Relaxed structures: Cu17In2

In Cu17In2, one In atom in 4 was replaced by Ge or Pb. All runs used one cell of 38 atoms, in which the atoms and the lattice relaxed.

Cu17In2 (R-3m), relaxed in PBEsol:
{"group": "R-3m", "cell": {"a": 8.26, "c": 12.333}, "sites": [["Cu", "6c", 0, 0, 0.098], ["Cu", "9d", 0, 0.5, 0.5], ["Cu", "18f", 0, 0.3032, 0], ["Cu", "18h", 0.0015, 0.5008, 0.1544], ["In", "6c", 0, 0, 0.3421]]}

Cu17In2 (R-3m), relaxed in HSE06:
{"group": "R-3m", "cell": {"a": 8.4, "c": 12.592}, "sites": [["Cu", "6c", 0, 0, 0.0978], ["Cu", "9d", 0, 0.5, 0.5], ["Cu", "18f", 0, 0.3034, 0], ["Cu", "18h", 0.0022, 0.5011, 0.1541], ["In", "6c", 0, 0, 0.3419]]}

Ge substituting for In in Cu17In2 (R-3m), 1 in 4, relaxed in PBEsol:
{"group": "R3m", "cell": {"a": 8.24, "c": 24.661}, "sites": [["Cu", "3a", 0, 0, 0.045], ["Cu", "3a", 0, 0, 0.4531], ["Cu", "3a", 0, 0, 0.5505], ["Cu", "3a", 0, 0, 0.947], ["Cu", "9b", 0.0016, 0.5008, 0.2506], ["Cu", "9b", 0.002, 0.501, 0.9231], ["Cu", "9b", 0.0192, 0.5096, 0.7522], ["Cu", "9b", 0.0205, 0.5102, 0.076], ["Cu", "9b", 0.0268, 0.5134, 0.4221], ["Cu", "9b", 0.1676, 0.3352, 0.9107], ["Cu", "18c", 0.0008, 0.3025, 0.0004], ["Cu", "18c", 0.0024, 0.3067, 0.5003], ["Ge", "3a", 0, 0, 0.8262], ["In", "3a", 0, 0, 0.1691], ["In", "3a", 0, 0, 0.3281], ["In", "3a", 0, 0, 0.6728]]}

Ge substituting for In in Cu17In2 (R-3m), 1 in 4, relaxed in r2SCAN:
{"group": "R3m", "cell": {"a": 8.259, "c": 24.827}, "sites": [["Cu", "3a", 0, 0, 0.0535], ["Cu", "3a", 0, 0, 0.4495], ["Cu", "3a", 0, 0, 0.5459], ["Cu", "3a", 0, 0, 0.9563], ["Cu", "9b", 0.0029, 0.5014, 0.4223], ["Cu", "9b", 0.1674, 0.3348, 0.4103], ["Cu", "9b", 0.1674, 0.3349, 0.0826], ["Cu", "9b", 0.1783, 0.3566, 0.5807], ["Cu", "9b", 0.1791, 0.3581, 0.2576], ["Cu", "9b", 0.1828, 0.3656, 0.9115], ["Cu", "18c", 0.0286, 0.3592, 0.1663], ["Cu", "18c", 0.0315, 0.364, 0.6661], ["Ge", "3a", 0, 0, 0.1738], ["In", "3a", 0, 0, 0.3282], ["In", "3a", 0, 0, 0.6722], ["In", "3a", 0, 0, 0.8311]]}

Pb substituting for In in Cu17In2 (R-3m), 1 in 4, relaxed in PBEsol:
{"group": "R3m", "cell": {"a": 8.296, "c": 24.663}, "sites": [["Cu", "3a", 0, 0, 0.0491], ["Cu", "3a", 0, 0, 0.451], ["Cu", "3a", 0, 0, 0.5494], ["Cu", "3a", 0, 0, 0.9512], ["Cu", "9b", 0.1668, 0.3337, 0.5835], ["Cu", "9b", 0.1668, 0.3337, 0.2567], ["Cu", "9b", 0.1669, 0.3338, 0.4101], ["Cu", "9b", 0.1674, 0.3347, 0.0831], ["Cu", "9b", 0.1683, 0.3365, 0.7558], ["Cu", "9b", 0.1691, 0.3382, 0.9108], ["Cu", "18c", 0.0001, 0.3022, 0], ["Cu", "18c", 0.0346, 0.3654, 0.1669], ["In", "3a", 0, 0, 0.1706], ["In", "3a", 0, 0, 0.3288], ["In", "3a", 0, 0, 0.6715], ["Pb", "3a", 0, 0, 0.8267]]}

Pb substituting for In in Cu17In2 (R-3m), 1 in 4, relaxed in r2SCAN:
{"group": "R3m", "cell": {"a": 8.327, "c": 24.798}, "sites": [["Cu", "3a", 0, 0, 0.0486], ["Cu", "3a", 0, 0, 0.4508], ["Cu", "3a", 0, 0, 0.5487], ["Cu", "3a", 0, 0, 0.9512], ["Cu", "9b", 0, 0.5, 0.7498], ["Cu", "9b", 0.0001, 0.5001, 0.0767], ["Cu", "9b", 0.001, 0.5005, 0.2501], ["Cu", "9b", 0.0029, 0.5014, 0.5777], ["Cu", "9b", 0.005, 0.5025, 0.4223], ["Cu", "9b", 0.1668, 0.3336, 0.2566], ["Cu", "18c", 0.0026, 0.3011, 0.4997], ["Cu", "18c", 0.0313, 0.3645, 0.6667], ["In", "3a", 0, 0, 0.3291], ["In", "3a", 0, 0, 0.6706], ["In", "3a", 0, 0, 0.8298], ["Pb", "3a", 0, 0, 0.1735]]}
